Mn5Cu3 (I4/mmm)

This crystal was built from Fe (Fm-3m) by replacing 62.5% of the Fe by Mn in an ordered pattern, then replacing Fe by Cu.

We optimised the atoms and lattice with plane-wave PBEsol in VASP, keeping the symmetry. We then ran rSCAN (VASP) on the result. For comparison we relaxed it with the machine-learned potential MACE-MPA-0.

Computing times, on virtual CPUs of a shared server
Method | k-points | One run
PBEsol (VASP) | 11×11×11 | 6.6 min on 16 CPUs
rSCAN (VASP) | 11×11×11 | 9.3 min on 12 CPUs
MACE-MPA-0 | n/a | under 1 s on 1 CPU
One run is the wall time to compute the 8-atom cell from scratch, at fixed geometry with those k-points, plus any analysis of its bands, orbitals and charges, which differs between methods.

The density of states is a broadened average over interpolated bands, and can be 20% or more from the value at the Fermi level itself. The formation energy's elemental references include antiferromagnetic fcc Mn. Bulk Mn5Cu3 was computed with parallel spins. At its relaxed geometry under PBEsol, one antiparallel start ends about 85 meV per magnetic atom lower, so the moment, gap and stability given are not the ground state's.

Property | Method and value
Formation energy (eV/atom) | MACE-MPA-0 gives 0.186
Spin moment per atom (μB) | rSCAN gives 2.21
Volume per atom (Å³) | MACE-MPA-0 gives 12.71
Bulk modulus (GPa) | MACE-MPA-0 gives 114
Density of states at E_F (states/eV per atom) | rSCAN gives 0.59

At 0 K, MACE-MPA-0 finds no imaginary vibration in a supercell of 64 atoms. In PBEsol it is unstable against its elements.

The crystal is tetragonal, I4/mmm (No. 139), with a = 5.023 Å, c = 7.238 Å. Its sites are Mn 8f (1/4, 1/4, 1/4), 2b (0, 0, 1/2); Cu 4c (0, 1/2, 0), 2a (0, 0, 0).